Relaxed structures: GeBiSbTe4

One point defect at a time was put into GeBiSbTe4: Te-on-Ge antisite (site 1 of 2); Ge vacancy (site 2 of 2); O interstitial. The perfect cell has 42 atoms. Its lattice was held, and the atoms relaxed.

GeBiSbTe4 (C2/m), relaxed in rVV10:
{"group": "C2/m", "cell": {"a": 7.614, "b": 4.396, "c": 27.913, "beta": 95.22}, "sites": [["Bi", "4i", 0.2128, 0, 0.6384], ["Ge", "2a", 0, 0, 0], ["Ge", "2d", 0, 0.5, 0.5], ["Sb", "4i", 0.2121, 0.5, 0.135], ["Te", "4i", 0.0652, 0, 0.1965], ["Te", "4i", 0.067, 0.5, 0.7026], ["Te", "4i", 0.1461, 0.5, 0.9384], ["Te", "4i", 0.1462, 0, 0.4386]]}

A neutral Te-on-Ge antisite (site 1 of 2) in GeBiSbTe4 (C2/m), 42-atom cell, relaxed in rVV10:
42
Lattice="-6.5938 -3.807 0 -6.5938 3.807 0 2.1979 -1.269 -27.797" pbc="T T T"
Te -8.749 -2.495 -26.069
Te -6.619 1.282 -26.091
Te -4.375 -2.298 -25.915
Sb -4.378 0.001 -24.044
Sb -6.541 -3.75 -23.93
Sb -8.823 0.056 -23.945
Te -6.59 -1.194 -22.292
Te -2.175 -1.17 -22.285
Te -10.974 -1.09 -22.239
Te -8.791 -2.512 -19.522
Te -4.39 -2.494 -19.509
Te -6.585 1.29 -19.528
Bi -6.593 -3.783 -17.734
Bi -8.791 0.021 -17.736
Bi -4.397 0.019 -17.728
Te -6.596 -1.265 -15.61
Te -2.195 -1.259 -15.605
Te -10.986 -1.247 -15.605
Ge -4.396 -2.551 -13.914
Ge -6.596 1.267 -13.901
Ge -2.199 1.261 -13.908
Te -8.791 -0.02 -12.21
Te -4.391 -0.015 -12.206
Te 0 -0.031 -12.211
Bi -6.593 -1.301 -10.087
Bi -2.199 -1.304 -10.079
Bi -4.398 2.5 -10.082
Te -4.401 -2.568 -8.288
Te -6.596 1.216 -8.305
Te -2.196 1.234 -8.294
Te 0.001 -0.174 -5.578
Te -8.797 -0.094 -5.533
Te -4.383 -0.07 -5.525
Sb -2.149 -1.316 -3.872
Sb -4.431 2.487 -3.887
Sb -6.595 -1.263 -3.773
Te -6.597 1.036 -1.901
Te -2.223 1.232 -1.75
Te -4.352 -2.544 -1.727
Te -6.584 -3.803 -0.011
Ge -8.787 0.013 -0.007
Ge -4.383 -0.003 -0.013

A neutral Ge vacancy (site 2 of 2) in GeBiSbTe4 (C2/m), 42-atom cell, relaxed in rVV10:
{"group": "C2/m", "cell": {"a": 7.614, "b": 13.188, "c": 27.913, "beta": 95.22}, "sites": [["Bi", "4i", 0.2068, 0, 0.6348], ["Bi", "8j", 0.2143, 0.3312, 0.6346], ["Ge", "2a", 0, 0, 0], ["Ge", "4g", 0, 0.3325, 0], ["Ge", "4h", 0, 0.1674, 0.5], ["Sb", "4i", 0.2116, 0.5, 0.1373], ["Sb", "8j", 0.2121, 0.1665, 0.1373], ["Te", "4i", 0.0672, 0.5, 0.7009], ["Te", "4i", 0.0685, 0, 0.1993], ["Te", "4i", 0.1449, 0.5, 0.9378], ["Te", "4i", 0.1454, 0, 0.4395], ["Te", "8j", 0.0653, 0.3332, 0.199], ["Te", "8j", 0.0675, 0.1665, 0.7006], ["Te", "8j", 0.1461, 0.1664, 0.938], ["Te", "8j", 0.1464, 0.3327, 0.4399]]}

A neutral O interstitial in GeBiSbTe4 (C2/m), 42-atom cell, relaxed in rVV10:
43
Lattice="-6.5938 -3.807 0 -6.5938 3.807 0 2.1979 -1.269 -27.797" pbc="T T T"
Ge -6.474 -1.414 -27.779
Ge -2.08 -1.412 -27.792
Ge -4.297 2.416 -27.763
Te -8.679 -2.557 -26.065
Te -4.3 -2.552 -26.069
Te -6.502 1.256 -26.068
Sb 0.085 -0.096 -24.054
Sb -8.697 -0.106 -24.036
Sb -4.301 -0.098 -24.029
Te -10.911 -1.297 -22.331
Te -6.513 -1.296 -22.331
Te -2.117 -1.296 -22.331
Te -8.811 -2.496 -19.58
Te -4.413 -2.498 -19.575
Te -6.61 1.31 -19.574
Bi -8.832 0.02 -17.795
Bi -4.435 0.021 -17.792
Bi -0.042 0.021 -17.793
Te -11.023 -1.203 -15.657
Te -6.625 -1.204 -15.653
Te -2.23 -1.204 -15.653
Ge -4.478 -2.514 -13.954
Ge -6.672 1.285 -13.953
Ge -2.286 1.288 -13.964
Te -6.664 -3.719 -12.256
Te -4.445 0.068 -12.252
Te -8.835 0.077 -12.247
Bi -4.525 2.611 -10.158
Bi -6.674 -1.209 -10.105
Bi -2.289 -1.237 -10.1
Te -8.92 -2.432 -8.388
Te -4.472 -2.495 -8.317
Te -6.646 1.355 -8.319
Te -6.983 -3.561 -5.686
Te -4.27 -0.129 -5.433
Te -8.602 -0.013 -5.436
O -5.3 3.042 -5.434
Sb -4.207 2.393 -3.798
Sb -2.154 -1.38 -3.698
Sb -6.509 -1.294 -3.697
Te -4.309 -2.589 -1.703
Te -6.47 1.277 -1.713
Te -8.655 -2.582 -1.641
